Relaxed structures: HfTi2SSe5

In HfTi2SSe5, every Hf atom was replaced by Nb, Mo or Sn. Each began in the structure of HfTi2SSe5, and the atoms and the lattice relaxed within its symmetry.

HfTi2SSe5 (P3m1), relaxed in r2SCAN+rVV10 (VASP):
{"group": "P3m1", "cell": {"a": 3.602, "c": 18.168}, "sites": [["Hf", "1a", 0, 0, 0.3297], ["S", "1b", "1/3", "2/3", 0.0755], ["Se", "1b", "1/3", "2/3", 0.4188], ["Se", "1b", "1/3", "2/3", 0.7527], ["Se", "1c", "2/3", "1/3", 0.2406], ["Se", "1c", "2/3", "1/3", 0.5874], ["Se", "1c", "2/3", "1/3", 0.92], ["Ti", "1a", 0, 0, 0.005], ["Ti", "1a", 0, 0, 0.6702]]}

NbTi2SSe5 (P3m1), relaxed in rev-vdW-DF2 (VASP):
{"group": "P3m1", "cell": {"a": 3.474, "c": 18.105}, "sites": [["Nb", "1a", 0, 0, 0.3301], ["S", "1b", "1/3", "2/3", 0.0808], ["Se", "1b", "1/3", "2/3", 0.4223], ["Se", "1b", "1/3", "2/3", 0.755], ["Se", "1c", "2/3", "1/3", 0.2376], ["Se", "1c", "2/3", "1/3", 0.5819], ["Se", "1c", "2/3", "1/3", 0.9173], ["Ti", "1a", 0, 0, 0.0062], ["Ti", "1a", 0, 0, 0.6688]]}

MoTi2SSe5 (P3m1), unstable to distortion according to a learned potential, relaxed in r2SCAN+rVV10 (VASP):
{"group": "P3m1", "cell": {"a": 3.452, "c": 18.282}, "sites": [["Mo", "1a", 0, 0, 0.3297], ["S", "1b", "1/3", "2/3", 0.082], ["Se", "1b", "1/3", "2/3", 0.4178], ["Se", "1b", "1/3", "2/3", 0.7523], ["Se", "1c", "2/3", "1/3", 0.2415], ["Se", "1c", "2/3", "1/3", 0.5816], ["Se", "1c", "2/3", "1/3", 0.9203], ["Ti", "1a", 0, 0, 0.0076], ["Ti", "1a", 0, 0, 0.6673]]}

MoTi2SSe5 (P3m1), unstable to distortion according to a learned potential, relaxed in rev-vdW-DF2 (VASP):
{"group": "P3m1", "cell": {"a": 3.422, "c": 18.147}, "sites": [["Mo", "1a", 0, 0, 0.3294], ["S", "1b", "1/3", "2/3", 0.0837], ["Se", "1b", "1/3", "2/3", 0.4201], ["Se", "1b", "1/3", "2/3", 0.755], ["Se", "1c", "2/3", "1/3", 0.2387], ["Se", "1c", "2/3", "1/3", 0.5796], ["Se", "1c", "2/3", "1/3", 0.9182], ["Ti", "1a", 0, 0, 0.0076], ["Ti", "1a", 0, 0, 0.6677]]}

SnTi2SSe5 (P3m1), relaxed in r2SCAN+rVV10 (VASP):
{"group": "P3m1", "cell": {"a": 3.635, "c": 18.226}, "sites": [["S", "1b", "1/3", "2/3", 0.0727], ["Se", "1b", "1/3", "2/3", 0.4198], ["Se", "1b", "1/3", "2/3", 0.7533], ["Se", "1c", "2/3", "1/3", 0.2399], ["Se", "1c", "2/3", "1/3", 0.59], ["Se", "1c", "2/3", "1/3", 0.9193], ["Sn", "1a", 0, 0, 0.3298], ["Ti", "1a", 0, 0, 0.0034], ["Ti", "1a", 0, 0, 0.6718]]}
